Relaxed structures: PbZrO3

The crystal structure of PbZrO3 was changed from Amm2 to Pm-3m or Pnma. The composition was held, and the atoms and the lattice relaxed within each structure's symmetry.

PbZrO3 (Pnma), unstable to distortion according to a learned potential, relaxed in PBE (GPAW):
{"group": "Pnma", "cell": {"a": 5.884, "b": 8.298, "c": 5.865}, "sites": [["O", "4c", 0.01, 0.75, 0.0684], ["O", "8d", 0.2174, 0.5361, 0.717], ["Pb", "4c", 0.0163, 0.25, 0.4938], ["Zr", "4a", 0, 0, 0]]}
